Crystal record: Zr4Al2CN (P312)

Zr4Al2CN was built from Zr4Al2CN (P-3m1; itself made from Zr2AlN by substitution) by rearranging the C and N atoms into a pattern of space group P312.

How was it computed?
We optimised the atoms and lattice with plane-wave PBEsol in VASP, keeping the symmetry. For comparison we relaxed it with the machine-learned potential PET-OMat-S.

Computing times, on virtual CPUs of a shared server
Method | k-points | One run
PBEsol (VASP) | 6×6×2 | 2.2 min on 6 CPUs
PET-OMat-S | n/a | under 1 s on 1 CPU
One run is the wall time to compute the 24-atom cell from scratch, at fixed geometry with those k-points, plus any analysis of its bands, orbitals and charges, which differs between methods.

The density of states is a broadened average over interpolated bands, and can be 20% or more from the value at the Fermi level itself. The formation energy's elemental references include diamond-cubic C. The k-mesh alone can make changes of about 3% in the density of states, so its trend here is hardly resolved.

Where are the atoms?
data_Zr4Al2CN
_symmetry_space_group_name_H-M 'P312'
_symmetry_Int_Tables_number 149
_cell_length_a 5.644
_cell_length_b 5.644
_cell_length_c 14.38
_cell_angle_alpha 90
_cell_angle_beta 90
_cell_angle_gamma 120
loop_
_atom_site_label
_atom_site_fract_x
_atom_site_fract_y
_atom_site_fract_z
C1 0 0 0
C2 0.6667 0.3333 0
N1 0.3333 0.6667 0
C3 0 0 0.5
N2 0.6667 0.3333 0.5
N3 0.3333 0.6667 0.5
Al1 0.3316 0.3301 0.2508
Zr1 0 0.3352 0.413
Zr2 0.0018 0.3352 0.0877

What does the calculation predict?
Method | Formation energy (eV/atom) | Volume per atom (Å³) | Bulk modulus (GPa) | Density of states within 0.4 eV of E_F (states/eV per atom)
PBEsol | −0.986 | 16.53 | n/a | 0.36
PET-OMat-S | −0.932 | 17.00 | 124 | n/a

It has no band gap in PBEsol, and the states at the Fermi level are mainly Zr d.

What is known of its stability?
At 0 K, PET-OMat-S finds no imaginary vibration at the zone centre.